Magnetic moments of NiNbPAs (Pnma)

The starting structure is that of NiTaP2 (Pnma), with the P on one of its sites replaced by As, and Ta replaced by Nb.

Method
VASP relaxed the atoms and the lattice in PBE, with PBE PAW potentials (P, Ni_pv, As, Nb_pv), a 520 eV cutoff, Gaussian smearing of 0.1 eV and 5×8×2 k-points along the computed cell's own vectors. The spins are collinear and spin–orbit coupling is left out, so no moment has an orbital part. An atom's moment is the part within a sphere round it, so the atoms' moments needn't add up to the cell's.

Computing times, on virtual CPUs of a shared Intel Xeon server
Method | k-points | Work | Runs | Total CPU time
PBE (VASP) | 5×8×2 | 1 cell of 16 atoms, relaxed | 6 | 2.1 h
A total includes any relaxation, mostly from another method's geometry, and further runs for band edges, spin states, other properties or references, whose cells and meshes can differ.

The PBE formation energy is against the pure elements, each relaxed by the same method, and has no fitted corrections. In a test on known compounds, such values lay typically 0.05 eV per atom from measured enthalpies, and over 0.18 in one case of ten. It doesn't show whether the crystal is stable against other compounds.

Structure
The crystal is orthorhombic, Pnma (No. 62), with a = 5.513 Å, b = 3.473 Å, c = 12.353 Å. These and the sites are of the conventional cell, and the computed one has 16 atoms.

Element | Site | Position | Spin moment in PBE (μB)
P | 4c | 0.1956, 1/4, 0.9647 | 0.00
Ni | 4c | 0.0274, 1/4, 0.4195 | 0.00
As | 4c | 0.1372, 1/4, 0.6899 | 0.00
Nb | 4c | 0.0106, 1/4, 0.1648 | 0.00

Results
Net spin moment of the 16-atom cell: PBE gives 0.00 μB
Formation energy: PBE gives −0.571 eV/atom
Volume: PBE gives 14.78 Å³ per atom

In PBE the state given has no atom with a moment of 0.1 μB or more, and no gap or one of under 0.1 eV. Its spins started with sizes of 1.5 μB on Ni. The crystal was first relaxed from a start with parallel spins, and two other patterns of signs were then tried at that geometry. Both ended with much the same moments as the first. An order that wasn't tried may lie lower. The relaxation kept the symmetry of the atoms and their starting spins. Any distortions of under 0.02 Å were then averaged out.